Relaxed structures from a DFT study of interstitial O in MgF2 (P42/mnm)

They can include metastable forms and reference structures, such as a clean host or a free molecule. Learned potentials proposed many of the starting structures, and made any amorphous part.

A periodic cell (F52Mg26O, charge +2, net moment 2 μB), relaxed in HSE06:
79
Lattice="9.2388 0 -3.0447 0 4.6194 -9.1341 4.6194 9.2388 0" pbc="T T T"
Mg 6.966 7.012 -10.671
F 10.156 8.334 -10.68
F 10.159 12.942 -10.671
F 8.336 5.545 -10.644
F 8.337 10.159 -10.635
Mg 11.531 11.479 -10.646
F 10.682 6.029 -9.179
F 12.471 12.48 -9.174
O 2.321 4.615 -9.127
Mg 4.921 4.681 -9.144
Mg 9.248 4.664 -9.1
F 1.364 5.996 -9.128
F 6.098 6.121 -9.143
F 3.215 7.816 -9.131
F 7.88 7.878 -9.144
Mg 4.627 9.243 -9.136
Mg 9.281 9.231 -9.124
F 6.042 10.671 -9.14
F 10.64 10.652 -9.113
F 7.889 12.494 -9.137
F 3.682 5.512 -7.729
F 5.576 12.97 -7.718
F 5.555 3.723 -7.613
F 8.337 5.555 -7.609
Mg 6.987 6.999 -7.604
F 10.18 8.323 -7.61
F 5.553 8.368 -7.616
F 3.714 10.118 -7.604
F 8.351 10.155 -7.624
F 12.966 10.158 -7.611
Mg 11.589 11.547 -7.606
Mg 2.368 7.072 -7.524
Mg 6.893 11.402 -7.533
F 3.195 3.218 -6.148
F 7.843 3.223 -6.087
Mg 4.636 4.595 -6.074
Mg 9.219 4.626 -6.091
F 10.642 5.995 -6.099
F 5.989 6.05 -6.142
F 7.853 7.875 -6.082
Mg 4.637 9.232 -6.067
Mg 9.278 9.242 -6.089
F 10.65 10.647 -6.096
F 3.268 7.842 -6.031
F 5.994 10.639 -6.041
Mg 2.318 2.315 -4.566
Mg 6.906 2.322 -4.577
F 0.913 3.713 -4.574
F 5.526 3.708 -4.571
F 10.145 3.714 -4.557
F 3.702 5.512 -4.599
F 8.315 5.546 -4.572
Mg 6.928 6.949 -4.607
Mg 11.51 6.872 -4.578
F 10.158 8.315 -4.569
F 12.938 10.147 -4.573
F 8.342 10.156 -4.563
Mg 2.327 6.918 -4.531
F 5.551 8.353 -4.54
F 3.259 3.227 -3.088
F 7.855 3.219 -3.069
Mg 4.614 4.633 -3.07
Mg 9.216 4.64 -3.058
F 5.984 6.023 -3.112
Mg 9.244 9.207 -3.079
Mg 4.619 9.272 -3.064
F 1.439 1.408 -2.99
F 6.025 1.389 -3.008
F 10.617 5.994 -3.038
F 3.266 7.818 -2.997
F 7.81 7.838 -3.003
F 12.401 7.753 -3.039
Mg 13.579 9.196 -3.041
Mg 2.359 2.455 -1.597
Mg 6.879 6.793 -1.619
F 5.544 3.753 -1.534
F 3.705 5.503 -1.52
F 3.685 0.896 -1.419
F 5.573 8.354 -1.41

A periodic cell (F52Mg26O, charge +1, net moment 1 μB), relaxed in HSE06:
79
Lattice="9.2388 0 -3.0447 0 4.6194 -9.1341 4.6194 9.2388 0" pbc="T T T"
F 10.239 8.438 -10.653
F 8.349 10.161 -10.713
Mg 11.636 11.67 -10.661
F 10.191 13.047 -10.664
F 8.291 5.55 -10.642
Mg 6.766 6.771 -10.478
F 10.625 6.077 -9.157
F 6.012 10.654 -9.165
F 10.625 10.708 -9.209
F 7.817 12.446 -9.158
Mg 4.562 4.587 -9.123
Mg 9.27 4.665 -9.124
F 1.378 6.098 -9.128
F 7.799 7.815 -9.143
F 3.23 7.875 -9.147
Mg 4.628 9.266 -9.137
Mg 9.22 9.268 -9.14
F 12.483 12.525 -9.131
F 5.943 5.982 -8.988
Mg 11.536 11.587 -7.691
F 5.489 3.709 -7.61
F 0.91 3.757 -7.621
F 3.663 5.533 -7.626
F 8.33 5.552 -7.59
Mg 2.34 6.974 -7.608
Mg 11.527 6.964 -7.624
F 5.531 8.349 -7.609
F 10.1 8.324 -7.643
F 8.263 10.127 -7.641
F 3.724 10.199 -7.625
F 12.942 10.198 -7.634
Mg 6.896 11.56 -7.623
Mg 6.919 6.939 -7.55
F 10.562 10.591 -6.275
F 3.18 3.238 -6.117
F 7.787 3.216 -6.109
Mg 4.559 4.647 -6.114
Mg 9.242 4.625 -6.094
F 10.633 6.071 -6.059
F 3.235 7.862 -6.086
Mg 9.173 9.219 -6.127
Mg 4.612 9.273 -6.096
F 6.007 10.665 -6.09
F 6.011 6.004 -6.04
F 7.831 7.818 -6.046
Mg 6.74 2.147 -4.781
F 8.299 0.983 -4.576
Mg 2.304 2.338 -4.58
F 5.378 3.636 -4.616
F 0.916 3.748 -4.557
F 3.672 5.552 -4.576
Mg 11.628 7.048 -4.616
F 5.54 8.383 -4.571
F 10.192 8.433 -4.591
F 8.348 10.186 -4.576
F 10.146 3.769 -4.516
F 8.355 5.527 -4.505
Mg 6.887 6.96 -4.543
O 7.308 3.77 -3.528
F 6.064 1.476 -3.054
Mg 4.553 4.648 -3.055
F 5.969 6.049 -3.053
F 10.753 6.231 -3.069
F 3.236 7.903 -3.096
F 12.517 7.934 -3.074
Mg 4.628 9.303 -3.07
Mg 9.229 9.261 -3.057
F 1.393 1.455 -3.04
F 3.191 3.247 -3.036
Mg 9.529 4.869 -3.009
F 7.856 7.84 -3.049
F 8.211 3.142 -2.712
F 3.725 0.941 -1.527
Mg 2.315 2.338 -1.522
F 5.544 3.69 -1.549
F 3.716 5.564 -1.524
Mg 6.904 6.948 -1.538
F 5.539 8.396 -1.546
Mg 0.033 0.057 -0.008

A periodic cell (F52Mg26O), relaxed in HSE06:
79
Lattice="9.2388 0 -3.0447 0 4.6194 -9.1341 4.6194 9.2388 0" pbc="T T T"
F 8.329 5.572 -10.669
Mg 6.94 6.967 -10.669
F 10.19 8.352 -10.678
F 8.382 10.17 -10.684
Mg 11.575 11.592 -10.67
F 10.166 12.976 -10.669
F 10.654 6.068 -9.152
F 3.267 7.835 -9.165
Mg 4.652 9.249 -9.151
Mg 9.29 9.251 -9.161
F 6.152 10.563 -9.184
F 7.905 12.451 -9.159
F 7.756 3.351 -9.089
Mg 4.654 4.641 -9.143
Mg 9.215 4.716 -9.103
F 1.415 6.068 -9.146
F 6.043 6.053 -9.135
F 7.872 7.861 -9.149
F 10.669 10.671 -9.146
F 5.529 3.731 -7.603
O 1.059 3.858 -7.628
F 3.712 5.536 -7.625
F 8.362 5.596 -7.58
Mg 2.353 6.973 -7.626
Mg 6.951 6.97 -7.617
F 10.188 8.343 -7.624
F 5.553 8.353 -7.628
F 3.616 10.034 -7.624
F 8.417 10.146 -7.629
F 12.992 10.194 -7.646
Mg 7.057 11.509 -7.625
Mg 11.558 11.577 -7.614
F 4.852 11.911 -7.612
F 3.281 3.214 -6.086
F 7.853 3.259 -6.101
Mg 4.641 4.65 -6.095
Mg 9.27 4.634 -6.094
F 10.678 6.027 -6.105
F 6.037 6.052 -6.102
F 3.267 7.835 -6.087
F 7.855 7.874 -6.095
Mg 4.657 9.244 -6.098
Mg 9.274 9.253 -6.093
F 6.16 10.553 -6.064
F 10.669 10.661 -6.096
F 8.358 0.976 -4.627
Mg 2.348 2.327 -4.574
Mg 6.942 2.354 -4.581
F 0.918 3.724 -4.596
F 10.182 3.732 -4.581
F 5.555 3.751 -4.57
F 3.727 5.547 -4.576
F 8.36 5.552 -4.58
Mg 6.959 6.95 -4.578
Mg 2.34 6.951 -4.578
Mg 11.562 6.956 -4.588
F 5.542 8.331 -4.568
F 10.15 8.334 -4.591
F 8.387 10.181 -4.561
Mg 9.215 0.099 -3.105
F 1.434 1.418 -3.056
F 6.053 1.425 -3.061
F 7.871 3.243 -3.057
F 3.237 3.256 -3.056
Mg 9.277 4.645 -3.061
Mg 4.639 4.655 -3.052
F 6.048 6.043 -3.058
F 10.668 6.052 -3.063
F 3.24 7.87 -3.06
F 7.86 7.866 -3.059
F 12.386 7.964 -3.112
Mg 4.647 9.261 -3.071
Mg 9.273 9.258 -3.056
F 3.735 0.925 -1.532
Mg 2.343 2.328 -1.54
F 5.538 3.722 -1.548
F 3.751 5.577 -1.516
Mg 6.968 6.948 -1.541
F 5.54 8.352 -1.523

A periodic cell (F52Mg26O, charge -1, net moment 1 μB), relaxed in HSE06:
79
Lattice="9.2388 0 -3.0447 0 4.6194 -9.1341 4.6194 9.2388 0" pbc="T T T"
Mg 6.944 6.923 -10.664
F 8.383 10.122 -10.672
Mg 11.566 11.526 -10.657
F 8.29 5.462 -10.622
F 10.171 12.921 -10.646
F 10.343 8.483 -10.48
Mg 4.628 4.629 -9.131
Mg 9.246 4.584 -9.147
O 1.854 5.541 -9.138
F 6.057 6.008 -9.127
F 10.645 5.989 -9.144
F 7.875 7.832 -9.138
F 3.21 7.86 -9.126
Mg 4.613 9.225 -9.127
Mg 9.259 9.277 -9.115
F 6.061 10.586 -9.134
F 10.642 10.69 -9.09
F 7.867 12.425 -9.13
F 12.476 12.428 -9.112
Mg 2.281 6.873 -7.663
F 5.56 3.699 -7.603
F 8.345 5.513 -7.628
F 3.842 5.566 -7.558
Mg 6.952 6.914 -7.614
F 5.56 8.313 -7.612
F 10.179 8.344 -7.61
F 3.75 10.145 -7.591
F 8.337 10.137 -7.587
F 12.972 10.113 -7.616
Mg 6.926 11.527 -7.606
Mg 11.583 11.543 -7.593
F 5.472 12.834 -7.579
F 3.219 3.212 -6.101
F 7.889 3.209 -6.075
Mg 4.649 4.604 -6.082
Mg 9.277 4.65 -6.116
F 6.088 5.982 -6.07
F 10.635 6.081 -6.144
F 3.282 7.78 -6.093
F 7.879 7.811 -6.09
Mg 4.643 9.198 -6.085
Mg 9.274 9.221 -6.086
F 6.054 10.593 -6.067
F 10.661 10.636 -6.086
F 10.37 3.878 -4.753
Mg 2.336 2.288 -4.552
Mg 6.969 2.304 -4.555
F 0.933 3.693 -4.585
F 5.503 3.652 -4.602
F 3.727 5.495 -4.555
F 8.399 5.496 -4.553
Mg 2.336 6.923 -4.603
Mg 6.993 6.878 -4.553
Mg 11.574 6.899 -4.574
F 5.572 8.286 -4.574
F 10.174 8.303 -4.572
F 8.36 10.118 -4.574
F 12.915 10.066 -4.628
F 6.081 1.354 -3.063
F 9.678 2.357 -3.07
F 3.273 3.154 -3.058
F 6.052 5.968 -3.06
F 3.235 7.806 -3.075
Mg 4.644 9.181 -3.052
F 1.412 1.358 -3.049
F 7.571 3.416 -3.038
Mg 9.353 4.405 -3.048
Mg 4.651 4.563 -3.041
F 10.676 5.98 -3.046
F 7.863 7.828 -3.037
F 12.476 7.826 -3.05
Mg 9.292 9.211 -3.05
F 3.85 0.94 -1.578
F 5.495 8.202 -1.567
Mg 2.291 2.252 -1.482
F 5.493 3.659 -1.477
F 3.747 5.521 -1.539
Mg 6.961 6.875 -1.532
Mg 0.056 0.043 -0.013

A periodic cell (F52Mg26O, charge -2), relaxed in HSE06:
79
Lattice="9.2388 0 -3.0447 0 4.6194 -9.1341 4.6194 9.2388 0" pbc="T T T"
Mg 9.223 4.665 -12.163
F 8.38 5.504 -10.572
Mg 6.968 6.891 -10.593
F 10.16 8.311 -10.621
F 8.335 10.07 -10.578
Mg 11.582 11.5 -10.612
F 10.234 12.932 -10.552
Mg 9.352 4.494 -9.103
Mg 4.656 4.593 -9.091
F 6.054 5.994 -9.066
F 10.672 6.016 -9.082
F 1.398 6.073 -9.126
F 3.254 7.823 -9.095
F 7.88 7.788 -9.082
Mg 4.655 9.226 -9.103
Mg 9.266 9.213 -9.071
F 6.031 10.644 -9.143
F 10.674 10.605 -9.094
F 7.893 12.447 -9.096
F 12.469 12.43 -9.098
F 1.051 3.897 -7.701
F 5.564 3.686 -7.559
F 8.354 5.395 -7.629
F 3.731 5.509 -7.566
Mg 6.992 6.841 -7.56
Mg 2.34 6.932 -7.573
F 5.614 8.317 -7.6
F 10.165 8.346 -7.562
F 3.691 10.059 -7.608
F 13.03 10.123 -7.561
F 8.326 10.164 -7.624
Mg 11.592 11.496 -7.57
Mg 6.907 11.578 -7.635
F 5.548 11.184 -6.285
F 3.235 3.172 -6.084
F 6.045 5.98 -6.055
F 10.655 6.003 -6.057
F 8.069 7.539 -6.125
F 3.24 7.859 -6.082
F 10.644 10.602 -6.106
F 7.854 3.162 -6.038
Mg 4.639 4.594 -6.04
Mg 9.26 4.586 -6.049
Mg 4.856 9.294 -6.029
Mg 9.039 9.268 -5.955
F 6.929 9.578 -5.523
Mg 2.343 2.134 -4.602
F 10.203 8.36 -4.563
F 12.957 10.131 -4.565
Mg 6.872 2.223 -4.525
F 0.997 3.693 -4.465
F 5.535 3.675 -4.523
F 10.178 3.701 -4.51
F 8.309 5.411 -4.543
F 3.705 5.505 -4.543
Mg 11.527 6.928 -4.524
Mg 2.343 6.968 -4.53
Mg 7.008 6.98 -4.471
F 5.312 8.071 -4.501
F 8.74 10.466 -4.353
F 1.428 1.354 -3.001
F 3.192 3.24 -3.004
F 7.854 3.164 -3.006
Mg 4.609 4.593 -3.006
Mg 9.213 4.616 -3.002
F 6.012 5.915 -2.983
F 10.642 6.003 -3.002
F 3.211 7.817 -2.968
F 12.479 7.818 -2.985
O 7.844 7.872 -3.036
Mg 9.221 9.145 -2.965
Mg 4.679 9.15 -3.006
F 6.163 1.284 -2.922
Mg 7.019 6.987 -1.588
Mg 2.348 2.304 -1.507
F 5.533 3.652 -1.481
F 3.697 5.503 -1.473
F 3.792 0.969 -1.413
F 5.489 8.303 -1.432

A periodic cell (F52Mg26O, charge +2, net moment 2 μB), relaxed in DD-RSH-CAM:
79
Lattice="9.2388 0 -3.0447 0 4.6194 -9.1341 4.6194 9.2388 0" pbc="T T T"
F 8.34 5.528 -10.657
Mg 7.001 7.044 -10.693
F 10.164 8.367 -10.675
F 8.305 10.155 -10.647
Mg 11.539 11.5 -10.64
F 10.187 13 -10.64
F 10.674 6.036 -9.186
F 7.905 7.898 -9.154
F 12.467 12.463 -9.155
O 2.333 4.598 -9.13
Mg 9.251 4.648 -9.115
Mg 5.001 4.819 -9.14
F 1.314 6.073 -9.132
F 6.157 6.214 -9.149
F 3.215 7.811 -9.127
Mg 4.618 9.242 -9.137
Mg 9.284 9.235 -9.123
F 6.058 10.699 -9.139
F 10.607 10.689 -9.117
F 8.206 12.203 -9.135
F 3.721 5.503 -7.733
F 5.548 12.931 -7.696
F 5.577 3.774 -7.638
F 8.358 5.561 -7.621
Mg 11.548 6.917 -7.583
Mg 7.023 7.034 -7.604
F 10.164 8.346 -7.602
F 5.564 8.41 -7.608
F 3.727 10.125 -7.596
F 12.941 10.132 -7.592
F 8.312 10.151 -7.62
Mg 11.591 11.557 -7.601
Mg 2.354 7.058 -7.532
Mg 6.782 11.332 -7.45
F 3.163 3.179 -6.16
F 6.018 6.072 -6.158
F 7.843 3.219 -6.085
Mg 4.627 4.612 -6.1
Mg 9.221 4.629 -6.098
F 10.642 6.01 -6.096
F 7.856 7.889 -6.077
Mg 9.282 9.259 -6.073
F 10.642 10.67 -6.102
F 3.238 7.834 -6.045
Mg 4.603 9.207 -6.042
F 5.965 10.597 -5.956
Mg 6.906 2.325 -4.581
F 0.912 3.721 -4.573
F 5.495 3.699 -4.602
F 10.159 3.74 -4.565
F 3.682 5.493 -4.617
F 8.333 5.552 -4.58
Mg 6.931 6.949 -4.625
Mg 11.505 6.884 -4.576
F 10.144 8.334 -4.551
F 12.93 10.119 -4.564
Mg 2.313 2.312 -4.538
F 5.524 8.33 -4.531
F 8.345 10.153 -4.542
F 5.963 5.98 -3.191
F 3.238 3.217 -3.067
F 7.863 3.237 -3.086
Mg 4.588 4.609 -3.096
Mg 9.231 4.654 -3.067
Mg 9.243 9.223 -3.054
F 1.438 1.405 -2.975
F 6.038 1.427 -3.01
F 10.619 6.016 -3.026
F 3.232 7.806 -3.01
F 7.786 7.809 -2.986
F 12.387 7.752 -3.038
Mg 4.609 9.247 -3.047
Mg 13.59 9.166 -3.042
Mg 6.775 6.722 -1.699
Mg 2.346 2.439 -1.582
F 5.557 3.792 -1.542
F 3.722 5.508 -1.526
F 3.726 0.886 -1.409
F 5.546 8.312 -1.431

A periodic cell (F52Mg26O, charge +1, net moment 1 μB), relaxed in DD-RSH-CAM:
79
Lattice="9.2388 0 -3.0447 0 4.6194 -9.1341 4.6194 9.2388 0" pbc="T T T"
F 10.232 8.45 -10.668
F 8.371 10.165 -10.717
Mg 11.646 11.674 -10.658
F 10.178 13.045 -10.665
F 8.295 5.544 -10.633
Mg 6.766 6.753 -10.462
F 10.633 6.082 -9.156
F 6.02 10.656 -9.166
F 10.645 10.713 -9.207
F 7.805 12.446 -9.159
Mg 4.557 4.584 -9.12
Mg 9.272 4.665 -9.118
F 1.382 6.099 -9.132
F 7.786 7.8 -9.141
F 3.225 7.87 -9.148
Mg 4.631 9.265 -9.14
Mg 9.227 9.269 -9.145
F 12.477 12.521 -9.128
F 5.946 5.977 -8.986
Mg 11.537 11.587 -7.687
F 5.48 3.711 -7.615
F 0.899 3.762 -7.619
F 3.669 5.529 -7.624
F 8.333 5.548 -7.586
Mg 2.338 6.974 -7.611
Mg 11.533 6.968 -7.628
F 10.095 8.33 -7.648
F 5.521 8.352 -7.612
F 8.276 10.125 -7.649
F 3.74 10.198 -7.627
F 12.952 10.193 -7.634
Mg 6.895 11.559 -7.623
Mg 6.91 6.934 -7.547
F 10.561 10.588 -6.276
F 3.164 3.234 -6.117
F 7.764 3.206 -6.088
Mg 4.557 4.641 -6.114
Mg 9.243 4.643 -6.084
F 10.658 6.081 -6.066
F 7.813 7.825 -6.056
F 3.223 7.862 -6.092
Mg 9.169 9.215 -6.133
Mg 4.614 9.271 -6.098
F 6.015 10.667 -6.09
F 6.016 6.012 -6.041
Mg 6.716 2.128 -4.783
F 8.287 0.973 -4.581
Mg 2.299 2.339 -4.579
F 5.36 3.639 -4.63
F 3.679 5.549 -4.579
Mg 11.635 7.052 -4.617
F 5.53 8.38 -4.569
F 10.178 8.434 -4.59
F 8.353 10.179 -4.576
F 0.902 3.754 -4.547
F 10.145 3.783 -4.51
F 8.403 5.562 -4.513
Mg 6.897 6.956 -4.546
O 7.307 3.727 -3.504
Mg 4.548 4.643 -3.064
F 5.992 6.037 -3.056
F 10.787 6.234 -3.066
F 3.23 7.902 -3.094
F 12.514 7.937 -3.072
Mg 4.629 9.302 -3.072
Mg 9.218 9.253 -3.055
F 1.399 1.457 -3.038
F 6.076 1.48 -3.046
F 3.183 3.242 -3.036
Mg 9.546 4.902 -3.018
F 7.835 7.842 -3.045
F 8.196 3.171 -2.699
F 5.547 3.684 -1.553
F 3.728 0.933 -1.527
Mg 2.315 2.339 -1.522
F 3.733 5.558 -1.532
Mg 6.9 6.949 -1.539
F 5.523 8.4 -1.545
Mg 0.029 0.056 -0.006

A periodic cell (F52Mg26O), relaxed in DD-RSH-CAM:
79
Lattice="9.2388 0 -3.0447 0 4.6194 -9.1341 4.6194 9.2388 0" pbc="T T T"
F 8.328 5.566 -10.67
Mg 6.939 6.968 -10.67
F 10.185 8.36 -10.676
F 8.387 10.161 -10.68
Mg 11.577 11.59 -10.669
F 10.163 12.982 -10.67
F 1.417 6.08 -9.156
F 3.252 7.834 -9.162
Mg 4.648 9.246 -9.151
Mg 9.291 9.248 -9.159
F 6.148 10.576 -9.179
F 7.907 12.435 -9.159
F 7.767 3.331 -9.089
Mg 4.648 4.64 -9.143
Mg 9.221 4.722 -9.106
F 6.051 6.054 -9.137
F 10.656 6.082 -9.142
F 7.861 7.856 -9.146
F 10.677 10.675 -9.144
F 5.527 3.741 -7.606
O 1.038 3.849 -7.628
F 3.727 5.539 -7.624
F 8.364 5.583 -7.586
Mg 2.345 6.963 -7.628
Mg 6.949 6.966 -7.616
F 10.183 8.349 -7.623
F 5.55 8.357 -7.627
F 3.638 10.037 -7.625
F 8.416 10.137 -7.626
F 12.993 10.181 -7.645
Mg 7.059 11.508 -7.625
Mg 11.56 11.58 -7.614
F 4.874 11.947 -7.614
F 3.281 3.199 -6.087
F 7.847 3.254 -6.1
Mg 4.638 4.647 -6.097
Mg 9.27 4.638 -6.09
F 10.678 6.04 -6.103
F 6.044 6.056 -6.1
F 3.253 7.831 -6.093
F 7.85 7.865 -6.096
Mg 4.652 9.242 -6.099
Mg 9.278 9.248 -6.091
F 6.154 10.57 -6.068
F 10.674 10.669 -6.097
F 8.36 0.965 -4.621
Mg 2.345 2.329 -4.577
Mg 6.943 2.354 -4.582
F 0.908 3.741 -4.591
F 10.174 3.741 -4.579
F 5.548 3.752 -4.573
F 3.737 5.543 -4.576
F 8.367 5.548 -4.578
Mg 6.956 6.949 -4.576
Mg 2.342 6.95 -4.576
Mg 11.565 6.957 -4.59
F 5.539 8.341 -4.571
F 10.151 8.344 -4.587
F 8.387 10.169 -4.565
Mg 9.221 0.103 -3.104
F 1.44 1.427 -3.059
F 6.059 1.43 -3.062
F 3.234 3.244 -3.057
F 7.86 3.24 -3.058
Mg 9.276 4.646 -3.06
Mg 4.64 4.652 -3.055
F 6.055 6.047 -3.055
F 10.676 6.058 -3.062
F 3.236 7.865 -3.062
F 7.856 7.854 -3.057
F 12.394 7.944 -3.113
Mg 4.649 9.264 -3.073
Mg 9.27 9.258 -3.055
F 3.745 0.922 -1.534
Mg 2.343 2.329 -1.541
F 5.534 3.729 -1.547
F 3.753 5.562 -1.52
Mg 6.965 6.949 -1.537
F 5.53 8.364 -1.529

A periodic cell (F52Mg26O, charge -1, net moment 1 μB), relaxed in DD-RSH-CAM:
79
Lattice="9.2388 0 -3.0447 0 4.6194 -9.1341 4.6194 9.2388 0" pbc="T T T"
F 8.353 5.478 -10.681
Mg 6.949 6.913 -10.666
F 8.37 10.112 -10.654
Mg 11.546 11.507 -10.644
F 10.158 12.917 -10.647
F 10.343 8.539 -10.4
Mg 9.25 4.59 -9.164
F 10.643 6.009 -9.157
Mg 4.617 4.627 -9.13
O 1.788 5.464 -9.131
F 6.068 6.005 -9.141
F 3.261 7.822 -9.131
F 7.859 7.824 -9.134
Mg 4.626 9.215 -9.131
Mg 9.243 9.294 -9.088
F 6.057 10.595 -9.126
F 10.633 10.72 -9.067
F 7.847 12.411 -9.123
F 12.46 12.439 -9.125
Mg 4.654 13.757 -9.149
F 8.339 5.514 -7.654
Mg 2.234 6.898 -7.694
F 5.55 3.709 -7.596
F 3.827 5.541 -7.564
Mg 6.944 6.918 -7.619
F 5.561 8.323 -7.611
F 10.166 8.364 -7.593
F 3.745 10.127 -7.595
F 8.335 10.132 -7.566
F 12.975 10.113 -7.611
Mg 6.927 11.515 -7.59
Mg 11.581 11.555 -7.59
F 5.453 12.793 -7.563
F 10.622 6.119 -6.172
F 3.216 3.198 -6.088
F 7.874 3.203 -6.081
Mg 4.64 4.612 -6.082
Mg 9.258 4.675 -6.148
F 6.081 5.998 -6.079
F 3.28 7.777 -6.092
F 7.867 7.801 -6.09
Mg 4.639 9.194 -6.085
Mg 9.271 9.215 -6.069
F 6.056 10.591 -6.056
F 10.677 10.632 -6.071
F 10.378 3.944 -4.85
Mg 6.966 2.295 -4.556
F 0.917 3.708 -4.608
F 5.522 3.677 -4.595
F 3.728 5.495 -4.553
F 8.385 5.49 -4.57
Mg 2.333 6.942 -4.615
Mg 6.98 6.875 -4.556
Mg 11.552 6.879 -4.59
F 5.557 8.294 -4.567
F 10.161 8.304 -4.556
F 8.357 10.106 -4.569
F 12.979 10.087 -4.57
Mg 2.328 2.292 -4.541
F 6.07 1.361 -3.061
F 9.979 2.581 -3.076
F 3.279 3.14 -3.062
Mg 9.387 4.434 -3.053
F 6.06 5.959 -3.063
F 3.222 7.819 -3.065
F 12.452 7.78 -3.052
F 1.407 1.373 -3.038
F 7.678 3.306 -3.042
Mg 4.638 4.561 -3.045
F 10.678 5.979 -3.047
F 7.853 7.805 -3.04
Mg 4.643 9.189 -3.046
Mg 9.272 9.217 -3.038
F 3.83 0.91 -1.565
F 5.474 8.165 -1.587
Mg 2.236 2.279 -1.453
F 5.525 3.684 -1.498
F 3.743 5.505 -1.539
Mg 6.96 6.86 -1.533

A periodic cell (F52Mg26O, charge -2), relaxed in DD-RSH-CAM:
79
Lattice="9.2388 0 -3.0447 0 4.6194 -9.1341 4.6194 9.2388 0" pbc="T T T"
Mg 9.23 4.66 -12.163
F 8.373 5.5 -10.586
Mg 6.962 6.892 -10.597
F 10.162 8.312 -10.62
F 8.36 10.065 -10.585
Mg 11.583 11.505 -10.613
F 10.225 12.935 -10.548
Mg 9.335 4.505 -9.103
Mg 4.654 4.592 -9.09
F 6.062 5.996 -9.066
F 10.682 6.011 -9.088
F 1.415 6.073 -9.12
F 3.25 7.819 -9.092
F 7.87 7.779 -9.087
Mg 4.654 9.234 -9.096
Mg 9.263 9.213 -9.074
F 10.681 10.612 -9.094
F 6.039 10.653 -9.134
F 7.878 12.449 -9.089
F 12.466 12.42 -9.095
F 1.011 3.886 -7.694
F 5.556 3.695 -7.561
F 8.366 5.405 -7.618
F 3.738 5.498 -7.566
Mg 6.986 6.846 -7.56
Mg 2.345 6.932 -7.569
F 5.6 8.327 -7.595
F 10.152 8.339 -7.575
F 3.704 10.072 -7.61
F 13.036 10.127 -7.563
F 8.334 10.156 -7.628
Mg 11.589 11.497 -7.568
Mg 6.904 11.585 -7.63
F 5.572 11.181 -6.302
F 3.237 3.167 -6.084
Mg 9.269 4.579 -6.052
F 6.047 5.981 -6.061
F 10.666 6.005 -6.057
F 8.021 7.565 -6.126
F 3.234 7.833 -6.075
F 10.654 10.621 -6.096
F 7.847 3.16 -6.043
Mg 4.642 4.595 -6.04
Mg 4.883 9.315 -6.024
Mg 9.024 9.269 -5.952
F 6.932 9.6 -5.518
Mg 2.353 2.119 -4.612
F 10.189 8.345 -4.572
F 12.957 10.125 -4.553
Mg 6.879 2.233 -4.522
F 0.977 3.692 -4.478
F 5.527 3.678 -4.525
F 10.178 3.697 -4.515
F 8.343 5.408 -4.547
F 3.716 5.493 -4.538
Mg 11.529 6.929 -4.529
Mg 2.338 6.958 -4.537
Mg 7.006 6.979 -4.463
F 5.332 8.117 -4.491
F 8.728 10.421 -4.346
F 1.435 1.366 -3.001
F 3.203 3.22 -2.998
F 7.849 3.168 -3.001
Mg 4.614 4.588 -3.002
Mg 9.226 4.612 -3.005
F 6.005 5.916 -2.984
F 10.661 6.005 -3.005
F 3.204 7.81 -2.979
O 7.85 7.838 -3.026
F 12.463 7.82 -2.99
Mg 9.207 9.126 -2.969
Mg 4.671 9.162 -3.008
F 6.151 1.32 -2.927
Mg 7.014 6.981 -1.587
Mg 2.356 2.297 -1.504
F 5.528 3.666 -1.469
F 3.708 5.497 -1.474
F 3.788 0.947 -1.406
F 5.48 8.324 -1.443

A periodic cell (F52Mg26O, charge +2, net moment 2 μB), relaxed in HSE06:
79
Lattice="9.2388 0 -3.0447 0 4.6194 -9.1341 4.6194 9.2388 0" pbc="T T T"
Mg 7.019 7.054 -10.696
F 10.139 8.409 -10.679
Mg 11.582 11.514 -10.666
F 10.164 12.94 -10.665
F 8.333 5.549 -10.634
F 8.311 10.219 -10.643
F 10.664 6.018 -9.181
F 7.903 7.931 -9.151
O 2.602 4.403 -9.113
Mg 9.256 4.648 -9.112
Mg 5.106 4.748 -9.146
F 1.315 6.081 -9.121
F 6.141 6.232 -9.147
F 3.232 7.819 -9.124
Mg 4.619 9.232 -9.136
Mg 9.284 9.285 -9.129
F 6.057 10.68 -9.136
F 10.647 10.686 -9.131
F 7.947 12.484 -9.128
F 12.449 12.505 -9.149
F 3.711 5.467 -7.767
F 5.574 12.921 -7.668
F 5.546 3.708 -7.621
F 8.344 5.575 -7.622
Mg 2.246 7.03 -7.602
Mg 7.03 7.05 -7.604
F 5.583 8.41 -7.606
F 10.172 8.351 -7.62
F 3.753 10.15 -7.597
F 12.932 10.118 -7.601
F 8.325 10.196 -7.623
Mg 11.602 11.537 -7.598
Mg 6.762 11.315 -7.437
F 5.981 6.039 -6.188
F 3.168 3.18 -6.143
F 7.832 3.239 -6.087
Mg 4.63 4.559 -6.061
Mg 9.219 4.646 -6.097
F 10.643 6.017 -6.096
F 3.23 7.792 -6.11
F 7.855 7.904 -6.072
Mg 4.586 9.182 -6.055
Mg 9.283 9.263 -6.09
F 10.642 10.662 -6.098
F 5.953 10.581 -5.924
Mg 6.916 2.308 -4.569
F 0.912 3.712 -4.562
F 5.485 3.655 -4.567
F 10.137 3.77 -4.568
F 3.66 5.466 -4.612
F 8.316 5.58 -4.586
Mg 2.309 6.916 -4.557
Mg 6.911 6.944 -4.639
Mg 11.546 6.913 -4.58
F 10.165 8.328 -4.576
F 12.927 10.134 -4.579
Mg 2.311 2.309 -4.508
F 5.51 8.304 -4.544
F 8.345 10.157 -4.546
F 5.944 5.961 -3.214
F 7.857 3.262 -3.096
Mg 4.563 4.587 -3.07
Mg 9.223 4.689 -3.068
Mg 9.247 9.187 -3.088
Mg 9.103 0.023 -3.04
F 1.425 1.374 -2.973
F 6.011 1.404 -2.98
F 3.229 3.175 -2.994
F 10.643 6.036 -3.042
F 3.255 7.808 -3.035
F 7.781 7.822 -3.001
F 12.45 7.822 -3.041
Mg 4.614 9.241 -3.046
Mg 6.748 6.718 -1.705
Mg 2.244 2.399 -1.507
F 5.576 3.792 -1.539
F 3.735 5.532 -1.519
F 5.568 8.305 -1.451
F 3.714 0.846 -1.367
